Relaxed structures: VSnSSe3

Sheets with different numbers of (100) layers were taken from layered VSnSSe3, stacked as in the bulk. Indices refer to the conventional cell of the ordered crystal (Cm). Each sheet stands free in vacuum, and its atoms and in-plane lattice relaxed.

A sheet of VSnSSe3 (Cm), 1 layer, spin-polarized, relaxed in PBE+D3(BJ) (VASP):
6
Lattice="6.5311 0 0 0 3.4831 0 0 0 16.0619" pbc="T T F"
Se 2.323 0 6.519
Se 5.118 1.742 6.466
Sn 0.043 0 7.951
V 3.221 1.742 8.176
S 1.287 1.742 9.429
Se 4.335 0 9.571

A sheet of VSnSSe3 (Cm), 2 layers, spin-polarized, relaxed in PBE+D3(BJ) (VASP):
12
Lattice="6.5291 0 0 0 3.4829 0 0 0 21.7164" pbc="T T F"
Se 5.076 1.741 6.422
Se 2.304 0 6.481
Sn 0.013 0 7.877
V 3.184 1.741 8.155
S 1.257 1.741 9.375
Se 4.303 0 9.524
Se 2.06 0 12.198
Se 5.645 1.741 12.188
V 0.101 0 13.704
Sn 3.427 1.741 13.811
S 4.751 0 15.161
Se 1.127 1.741 15.251
